Relaxed structures: LaYO3

A uniaxial stress strained LaYO3 along [1-100]. Positive strain is tensile. The atoms and the rest of the lattice relaxed, so that the only stress is the imposed one.

LaYO3 (P3m1), -0.75% uniaxial strain along [1-100], relaxed in PBE (Quantum ESPRESSO):
{"group": "Cm", "cell": {"a": 6.56, "b": 3.841, "c": 6.059, "beta": 90.57}, "sites": [["La", "2a", 0.0022, 0, 0.7686], ["O", "2a", 0.1655, 0.5, 0.6322], ["O", "2a", 0.3368, 0, 0.0001], ["O", "2a", 0.4995, 0.5, 0.3353], ["Y", "2a", 0.1627, 0.5, 0.2639]]}

LaYO3 (P3m1), -1.5% uniaxial strain along [1-100], relaxed in PBE (Quantum ESPRESSO):
{"group": "Cm", "cell": {"a": 6.51, "b": 3.867, "c": 6.067, "beta": 91.1}, "sites": [["La", "2a", 0.0043, 0, 0.7684], ["O", "2a", 0.1643, 0.5, 0.6321], ["O", "2a", 0.34, 0, 0], ["O", "2a", 0.4991, 0.5, 0.3354], ["Y", "2a", 0.159, 0.5, 0.2641]]}

LaYO3 (P3m1), -2.25% uniaxial strain along [1-100], relaxed in PBE (Quantum ESPRESSO):
{"group": "Cm", "cell": {"a": 6.461, "b": 3.892, "c": 6.08, "beta": 91.66}, "sites": [["La", "2a", 0.0065, 0, 0.7681], ["O", "2a", 0.163, 0.5, 0.6321], ["O", "2a", 0.3432, 0, 0.9996], ["O", "2a", 0.4988, 0.5, 0.3357], ["Y", "2a", 0.1552, 0.5, 0.2644]]}

LaYO3 (P3m1), -2.25% uniaxial strain along [1-100], other dimensions held, relaxed in PBE (Quantum ESPRESSO):
{"group": "Cm", "cell": {"a": 6.46, "b": 3.816, "c": 6.054, "beta": 90.0}, "sites": [["La", "2a", 0.002, 0, 0.7684], ["O", "2a", 0.0002, 0, 0.3364], ["O", "2a", 0.1646, 0.5, 0.6313], ["O", "2a", 0.3368, 0, 0.0022], ["Y", "2a", 0.163, 0.5, 0.2618]]}
